Relaxed structures: SrCu2Al3

One point defect at a time was put into SrCu2Al3: Cu-on-Al antisite (8-fold site); Cu vacancy; B interstitial. The perfect cell has 24 atoms. Its lattice was held, and the atoms relaxed.

A neutral Cu-on-Al antisite (8-fold site) in SrCu2Al3 (Cmcm), 24-atom cell, relaxed in r2SCAN:
{"group": "Imm2", "cell": {"a": 10.312, "b": 10.513, "c": 8.099}, "sites": [["Al", "2a", 0, 0, 0.5589], ["Al", "4c", 0.2426, 0.5, 0.1863], ["Al", "4d", 0, 0.1975, 0.3538], ["Al", "4d", 0, 0.3106, 0.8582], ["Al", "8e", 0.2498, 0.1968, 0.8992], ["Cu", "2b", 0, 0.5, 0.0451], ["Cu", "8e", 0.1242, 0.2026, 0.6283], ["Cu", "8e", 0.125, 0.2955, 0.127], ["Sr", "2a", 0, 0, 0.9634], ["Sr", "2b", 0, 0.5, 0.4535], ["Sr", "4c", 0.2491, 0.5, 0.7823]]}

A neutral Cu-on-Al antisite (8-fold site) in SrCu2Al3 (Cmcm), 24-atom cell, relaxed in PBEsol:
{"group": "Imm2", "cell": {"a": 10.265, "b": 10.413, "c": 8.073}, "sites": [["Al", "2a", 0, 0, 0.562], ["Al", "4c", 0.2411, 0.5, 0.1825], ["Al", "4d", 0, 0.1963, 0.3535], ["Al", "4d", 0, 0.3128, 0.8572], ["Al", "8e", 0.2498, 0.1953, 0.9002], ["Cu", "2b", 0, 0.5, 0.0488], ["Cu", "8e", 0.1243, 0.2038, 0.6288], ["Cu", "8e", 0.1246, 0.2941, 0.127], ["Sr", "2a", 0, 0, 0.9627], ["Sr", "2b", 0, 0.5, 0.4538], ["Sr", "4c", 0.2499, 0.5, 0.7812]]}

A neutral Cu vacancy in SrCu2Al3 (Cmcm), 24-atom cell, relaxed in r2SCAN:
23
Lattice="0 -8.0986 0 -5.2565 4.0493 -5.1558 5.2565 -4.0493 -5.1558" pbc="T T T"
Sr -0.051 -6.778 -9.011
Al 0.023 -3.467 -9.009
Cu -2.107 -4.055 -7.756
Cu 2.121 -4.058 -7.733
Al 3.178 -10.313 -6.458
Al 2.053 -6.269 -6.463
Sr 0.039 -1.265 -6.47
Al -2.103 -6.216 -6.431
Al -0.041 -4.586 -6.42
Al -3.116 -2.262 -6.417
Cu 3.161 -8.099 -5.156
Cu 2.098 -4.049 -5.156
Cu -3.119 0 -5.156
Al 3.178 -5.884 -3.854
Al -0.041 -3.513 -3.892
Al -2.103 -1.883 -3.881
Al -3.116 2.262 -3.894
Sr 0.039 -6.833 -3.841
Al 2.053 -1.83 -3.849
Cu -2.107 -4.044 -2.556
Cu 2.121 -4.04 -2.579
Al 0.023 -4.632 -1.303
Sr -0.051 -1.321 -1.301

A neutral Cu vacancy in SrCu2Al3 (Cmcm), 24-atom cell, relaxed in PBEsol:
23
Lattice="0 -8.0725 0 -5.2065 4.0362 -5.1327 5.2065 -4.0362 -5.1327" pbc="T T T"
Sr -0.056 -6.751 -8.969
Al 0.031 -3.465 -8.973
Cu -2.095 -4.048 -7.733
Cu 2.109 -4.039 -7.699
Al 3.157 -10.286 -6.429
Al 2.011 -6.253 -6.428
Al -2.072 -6.206 -6.407
Al -0.051 -4.542 -6.391
Al -3.087 -2.293 -6.368
Sr 0.038 -1.258 -6.446
Cu 3.122 -8.073 -5.133
Cu 2.086 -4.036 -5.133
Cu -3.071 0 -5.133
Al -0.051 -3.53 -3.875
Al -2.072 -1.866 -3.858
Al -3.087 2.293 -3.897
Sr 0.038 -6.814 -3.82
Al 3.157 -5.859 -3.836
Al 2.011 -1.819 -3.838
Cu 2.109 -4.033 -2.566
Cu -2.095 -4.024 -2.533
Al 0.031 -4.608 -1.292
Sr -0.056 -1.321 -1.297

A neutral B interstitial in SrCu2Al3 (Cmcm), 24-atom cell, relaxed in r2SCAN:
{"group": "Imm2", "cell": {"a": 10.312, "b": 10.513, "c": 8.099}, "sites": [["Al", "2a", 0, 0, 0.5559], ["Al", "2b", 0, 0.5, 0.062], ["Al", "4c", 0.2476, 0.5, 0.1962], ["Al", "4d", 0, 0.1997, 0.3551], ["Al", "4d", 0, 0.3066, 0.8428], ["Al", "8e", 0.2494, 0.1986, 0.8976], ["B", "2b", 0, 0.5, 0.8024], ["Cu", "8e", 0.1246, 0.2947, 0.1264], ["Cu", "8e", 0.1281, 0.1959, 0.6219], ["Sr", "2a", 0, 0, 0.9578], ["Sr", "2b", 0, 0.5, 0.4661], ["Sr", "4c", 0.2419, 0, 0.2791]]}

A neutral B interstitial in SrCu2Al3 (Cmcm), 24-atom cell, relaxed in PBEsol:
{"group": "Imm2", "cell": {"a": 10.265, "b": 10.413, "c": 8.073}, "sites": [["Al", "2a", 0, 0, 0.5579], ["Al", "2b", 0, 0.5, 0.0626], ["Al", "4c", 0.2474, 0.5, 0.1928], ["Al", "4d", 0, 0.1988, 0.3541], ["Al", "4d", 0, 0.3049, 0.8434], ["Al", "8e", 0.2495, 0.1968, 0.8988], ["B", "2b", 0, 0.5, 0.801], ["Cu", "8e", 0.1247, 0.2937, 0.1263], ["Cu", "8e", 0.1279, 0.1972, 0.622], ["Sr", "2a", 0, 0, 0.9582], ["Sr", "2b", 0, 0.5, 0.4657], ["Sr", "4c", 0.2427, 0, 0.2799]]}
